Relaxed structures: FeSi2

The amount of Br in FeSi2 was varied, by putting it in place of one Fe atom (site 1 of 2) in cells of 72, 48 and 24 atoms. In each cell the atoms and the lattice relaxed.

FeSi2 (Cmce), relaxed in AM05 (VASP):
{"group": "Cmce", "cell": {"a": 9.761, "b": 7.702, "c": 7.734}, "sites": [["Fe", "8d", 0.2158, 0, 0], ["Fe", "8f", 0, 0.1919, 0.1872], ["Si", "16g", 0.1264, 0.0453, 0.7262], ["Si", "16g", 0.1285, 0.2261, 0.4495]]}

FeSi2 (Cmce), relaxed in HSE12 (our DFT code):
{"group": "Cmce", "cell": {"a": 9.761, "b": 7.624, "c": 7.712}, "sites": [["Fe", "8d", 0.216, 0, 0], ["Fe", "8f", 0, 0.1933, 0.1841], ["Si", "16g", 0.1271, 0.0435, 0.7273], ["Si", "16g", 0.1284, 0.227, 0.4492]]}

Br substituting for Fe (site 1 of 2) in FeSi2 (Cmce), 4.17% Br, spin-polarized, relaxed in r2SCAN (our DFT code):
{"group": "C2", "cell": {"a": 17.457, "b": 9.977, "c": 10.961, "beta": 108.76}, "sites": [["Br", "2a", 0, 0.7118, 0], ["Fe", "2a", 0, 0.2153, 0], ["Fe", "2b", 0, 0.2203, 0.5], ["Fe", "2b", 0, 0.786, 0.5], ["Fe", "4c", 0.0019, 0.0067, 0.1957], ["Fe", "4c", 0.0366, 0.4969, 0.764], ["Fe", "4c", 0.1273, 0.0032, 0.5661], ["Fe", "4c", 0.1657, 0.722, 0.8335], ["Fe", "4c", 0.1661, 0.286, 0.8308], ["Fe", "4c", 0.1666, 0.7237, 0.3336], ["Fe", "4c", 0.1682, 0.5038, 0.5246], ["Fe", "4c", 0.1684, 0.2852, 0.3349], ["Fe", "4c", 0.1692, 0.4928, 0.141], ["Fe", "4c", 0.2101, 0.0121, 0.1031], ["Si", "4c", 0.0612, 0.3616, 0.1663], ["Si", "4c", 0.062, 0.6337, 0.4043], ["Si", "4c", 0.0625, 0.3736, 0.3966], ["Si", "4c", 0.0724, 0.5962, 0.1986], ["Si", "4c", 0.0742, 0.8769, 0.6998], ["Si", "4c", 0.0744, 0.1307, 0.6976], ["Si", "4c", 0.0755, 0.8784, 0.3783], ["Si", "4c", 0.0763, 0.1298, 0.3802], ["Si", "4c", 0.0895, 0.3657, 0.9515], ["Si", "4c", 0.091, 0.3737, 0.6335], ["Si", "4c", 0.0913, 0.6302, 0.6384], ["Si", "4c", 0.1047, 0.1253, 0.9374], ["Si", "4c", 0.1083, 0.6023, 0.9519], ["Si", "4c", 0.1083, 0.8779, 0.9452], ["Si", "4c", 0.109, 0.1275, 0.1683], ["Si", "4c", 0.1106, 0.8819, 0.1651], ["Si", "4c", 0.225, 0.876, 0.7265], ["Si", "4c", 0.2255, 0.8773, 0.5004], ["Si", "4c", 0.2259, 0.1322, 0.5007], ["Si", "4c", 0.2271, 0.1296, 0.7267], ["Si", "4c", 0.2412, 0.6322, 0.7113], ["Si", "4c", 0.2418, 0.3791, 0.7126], ["Si", "4c", 0.243, 0.375, 0.0299], ["Si", "4c", 0.2479, 0.634, 0.0362]]}

Br substituting for Fe (site 1 of 2) in FeSi2 (Cmce), 4.17% Br, spin-polarized, relaxed in PBEsol (our DFT code):
{"group": "C2", "cell": {"a": 17.437, "b": 9.938, "c": 10.953, "beta": 108.66}, "sites": [["Br", "2a", 0, 0.7174, 0], ["Fe", "2a", 0, 0.2139, 0], ["Fe", "2b", 0, 0.22, 0.5], ["Fe", "2b", 0, 0.7864, 0.5], ["Fe", "4c", 0.0017, 0.0062, 0.1948], ["Fe", "4c", 0.0369, 0.497, 0.765], ["Fe", "4c", 0.1269, 0.0032, 0.5656], ["Fe", "4c", 0.1659, 0.7216, 0.8338], ["Fe", "4c", 0.1661, 0.2865, 0.8309], ["Fe", "4c", 0.1669, 0.7226, 0.3337], ["Fe", "4c", 0.1681, 0.5036, 0.5241], ["Fe", "4c", 0.1684, 0.2857, 0.3349], ["Fe", "4c", 0.1691, 0.4935, 0.1419], ["Fe", "4c", 0.2104, 0.0116, 0.1034], ["Si", "4c", 0.0608, 0.3612, 0.1664], ["Si", "4c", 0.0619, 0.6332, 0.4042], ["Si", "4c", 0.0623, 0.3742, 0.3962], ["Si", "4c", 0.0714, 0.5978, 0.1967], ["Si", "4c", 0.0741, 0.8767, 0.6999], ["Si", "4c", 0.0741, 0.131, 0.6979], ["Si", "4c", 0.0756, 0.8783, 0.378], ["Si", "4c", 0.0762, 0.1296, 0.3798], ["Si", "4c", 0.0892, 0.3656, 0.9519], ["Si", "4c", 0.0911, 0.3736, 0.6333], ["Si", "4c", 0.0914, 0.6303, 0.6385], ["Si", "4c", 0.105, 0.1249, 0.9376], ["Si", "4c", 0.1076, 0.6031, 0.9525], ["Si", "4c", 0.1088, 0.8775, 0.9448], ["Si", "4c", 0.1094, 0.1272, 0.1682], ["Si", "4c", 0.1108, 0.8804, 0.1656], ["Si", "4c", 0.2249, 0.8762, 0.7263], ["Si", "4c", 0.2253, 0.877, 0.5005], ["Si", "4c", 0.2256, 0.1322, 0.5007], ["Si", "4c", 0.2267, 0.1293, 0.7265], ["Si", "4c", 0.2412, 0.6318, 0.7108], ["Si", "4c", 0.2416, 0.3792, 0.7122], ["Si", "4c", 0.2422, 0.3752, 0.0301], ["Si", "4c", 0.2477, 0.6342, 0.0365]]}

Br substituting for Fe (site 1 of 2) in FeSi2 (Cmce), 6.25% Br, spin-polarized, relaxed in r2SCAN (our DFT code):
{"group": "C2", "cell": {"a": 17.414, "b": 10.086, "c": 7.754, "beta": 116.05}, "sites": [["Br", "2a", 0, 0.7154, 0], ["Fe", "2a", 0, 0.2174, 0], ["Fe", "2b", 0, 0.285, 0.5], ["Fe", "2b", 0, 0.7289, 0.5], ["Fe", "4c", 0.0966, 0.0093, 0.8994], ["Fe", "4c", 0.0989, 0.4933, 0.4069], ["Fe", "4c", 0.1542, 0.498, 0.9551], ["Fe", "4c", 0.1585, 0.0139, 0.4701], ["Fe", "4c", 0.2478, 0.7235, 0.2487], ["Fe", "4c", 0.2492, 0.7872, 0.7532], ["Si", "4c", 0.0222, 0.3638, 0.7956], ["Si", "4c", 0.0244, 0.1298, 0.3009], ["Si", "4c", 0.0263, 0.5977, 0.7556], ["Si", "4c", 0.028, 0.8868, 0.3038], ["Si", "4c", 0.1139, 0.3668, 0.154], ["Si", "4c", 0.1146, 0.8822, 0.6617], ["Si", "4c", 0.1148, 0.1334, 0.6615], ["Si", "4c", 0.1321, 0.6019, 0.1912], ["Si", "4c", 0.1355, 0.8812, 0.1893], ["Si", "4c", 0.1359, 0.1277, 0.1777], ["Si", "4c", 0.1381, 0.3742, 0.6816], ["Si", "4c", 0.14, 0.6341, 0.6754], ["Si", "4c", 0.2238, 0.877, 0.0008], ["Si", "4c", 0.2271, 0.1313, 0.9989], ["Si", "4c", 0.229, 0.3769, 0.5005], ["Si", "4c", 0.2313, 0.6368, 0.5119]]}

Br substituting for Fe (site 1 of 2) in FeSi2 (Cmce), 6.25% Br, spin-polarized, relaxed in PBEsol (our DFT code):
{"group": "C2", "cell": {"a": 17.387, "b": 10.03, "c": 7.755, "beta": 116.04}, "sites": [["Br", "2a", 0, 0.7212, 0], ["Fe", "2a", 0, 0.216, 0], ["Fe", "2b", 0, 0.2855, 0.5], ["Fe", "2b", 0, 0.7273, 0.5], ["Fe", "4c", 0.0963, 0.0084, 0.9006], ["Fe", "4c", 0.0983, 0.494, 0.4071], ["Fe", "4c", 0.1541, 0.4986, 0.9563], ["Fe", "4c", 0.1584, 0.0131, 0.4711], ["Fe", "4c", 0.2485, 0.7232, 0.2495], ["Fe", "4c", 0.2493, 0.7876, 0.7531], ["Si", "4c", 0.0226, 0.3634, 0.7962], ["Si", "4c", 0.0249, 0.1292, 0.3017], ["Si", "4c", 0.0263, 0.5996, 0.7593], ["Si", "4c", 0.0279, 0.8845, 0.3044], ["Si", "4c", 0.1136, 0.367, 0.1539], ["Si", "4c", 0.1145, 0.1328, 0.662], ["Si", "4c", 0.1145, 0.8818, 0.6623], ["Si", "4c", 0.131, 0.6039, 0.1902], ["Si", "4c", 0.136, 0.127, 0.1784], ["Si", "4c", 0.1363, 0.88, 0.1907], ["Si", "4c", 0.1377, 0.3749, 0.682], ["Si", "4c", 0.1399, 0.6336, 0.6758], ["Si", "4c", 0.2239, 0.8768, 0.001], ["Si", "4c", 0.2267, 0.1315, 0.9984], ["Si", "4c", 0.228, 0.3774, 0.4989], ["Si", "4c", 0.2312, 0.6367, 0.5115]]}

Br substituting for Fe (site 1 of 2) in FeSi2 (Cmce), 12.5% Br, relaxed in r2SCAN (our DFT code):
{"group": "Cmmm", "cell": {"a": 7.764, "b": 10.853, "c": 7.696}, "sites": [["Br", "2b", 0, 0.5, 0], ["Fe", "2a", 0, 0, 0], ["Fe", "2c", 0, 0.5, 0.5], ["Fe", "2d", 0, 0, 0.5], ["Fe", "8m", 0.25, 0.25, 0.2491], ["Si", "8n", 0, 0.124, 0.2568], ["Si", "8n", 0, 0.3538, 0.2917], ["Si", "8p", 0.2078, 0.1434, 0], ["Si", "8q", 0.2464, 0.1222, 0.5]]}

Br substituting for Fe (site 1 of 2) in FeSi2 (Cmce), 12.5% Br, relaxed in PBEsol (our DFT code):
{"group": "Cmmm", "cell": {"a": 7.745, "b": 10.835, "c": 7.683}, "sites": [["Br", "2a", 0, 0, 0], ["Fe", "2b", 0, 0.5, 0], ["Fe", "2c", 0, 0.5, 0.5], ["Fe", "2d", 0, 0, 0.5], ["Fe", "8m", 0.25, 0.25, 0.2488], ["Si", "8n", 0, 0.1452, 0.2897], ["Si", "8n", 0, 0.3765, 0.257], ["Si", "8p", 0.2097, 0.3577, 0], ["Si", "8q", 0.2458, 0.3773, 0.5]]}

Br substituting for Fe (site 1 of 2) in FeSi2 (Cmce), 12.5% Br, relaxed in AM05 (VASP):
{"group": "Cmmm", "cell": {"a": 7.735, "b": 10.821, "c": 7.671}, "sites": [["Br", "2b", 0, 0.5, 0], ["Fe", "2a", 0, 0, 0], ["Fe", "2c", 0, 0.5, 0.5], ["Fe", "2d", 0, 0, 0.5], ["Fe", "8m", 0.25, 0.25, 0.2489], ["Si", "8n", 0, 0.1235, 0.2569], ["Si", "8n", 0, 0.3548, 0.2897], ["Si", "8p", 0.2101, 0.1421, 0], ["Si", "8q", 0.2457, 0.1227, 0.5]]}

Br substituting for Fe (site 1 of 2) in FeSi2 (Cmce), 12.5% Br, relaxed in r2SCAN+rVV10 (VASP):
{"group": "Cmmm", "cell": {"a": 7.75, "b": 10.832, "c": 7.69}, "sites": [["Br", "2b", 0, 0.5, 0], ["Fe", "2a", 0, 0, 0], ["Fe", "2c", 0, 0.5, 0.5], ["Fe", "2d", 0, 0, 0.5], ["Fe", "8m", 0.25, 0.25, 0.249], ["Si", "8n", 0, 0.1239, 0.2568], ["Si", "8n", 0, 0.3542, 0.2911], ["Si", "8p", 0.2082, 0.1433, 0], ["Si", "8q", 0.2463, 0.1226, 0.5]]}
